Crystal record: SnBiCl (P3m1)

SnBiCl was derived from SnAsCl (P3m1; itself made from SnS2 by substitution) by replacing As by P, then replacing P by Bi.

How was it computed?
We optimised the atoms and lattice with plane-wave PBE+D3(BJ) in Quantum ESPRESSO, keeping the symmetry. For comparison we relaxed it with the machine-learned potential PET-OMat-S+D3(BJ) and rVV10 (VASP).

Computing times, on virtual CPUs of a shared server
Method | k-points | One run
PBE+D3(BJ) (Quantum ESPRESSO) | 12×12×7 | 93 s on 2 CPUs
rVV10 (VASP) | 12×12×7 | not given
r2SCAN+rVV10 (VASP) | 12×12×7 | not given
PET-OMat-S+D3(BJ) | n/a | under 1 s on 1 CPU
One run is the wall time to compute the 3-atom cell from scratch, at fixed geometry with those k-points, plus any analysis of its bands, orbitals and charges, which differs between methods.

The cell's proportions changed by 27% as it relaxed. A machine-learned potential finds that this structure, once disturbed, distorts and gains at least 205 meV per atom.

Where are the atoms?
data_SnBiCl
_symmetry_space_group_name_H-M 'P3m1'
_symmetry_Int_Tables_number 156
_cell_length_a 4.573
_cell_length_b 4.573
_cell_length_c 5.361
_cell_angle_alpha 90
_cell_angle_beta 90
_cell_angle_gamma 120
loop_
_atom_site_label
_atom_site_fract_x
_atom_site_fract_y
_atom_site_fract_z
Cl1 0.6667 0.3333 0.6708
Bi1 0.3333 0.6667 0.2819
Sn1 0 0 0.0473

What does the calculation predict?
Formation energy (eV/atom): PBE+D3(BJ) gives −0.215, PET-OMat-S+D3(BJ) gives −0.287
Volume per atom (Å³): PBE+D3(BJ) gives 32.37, PET-OMat-S+D3(BJ) gives 31.94, rVV10 gives 33.30

It has no band gap in PBE+D3(BJ).

What is known of its stability?
At 0 K, PET-OMat-S+D3(BJ) finds it unstable against strain.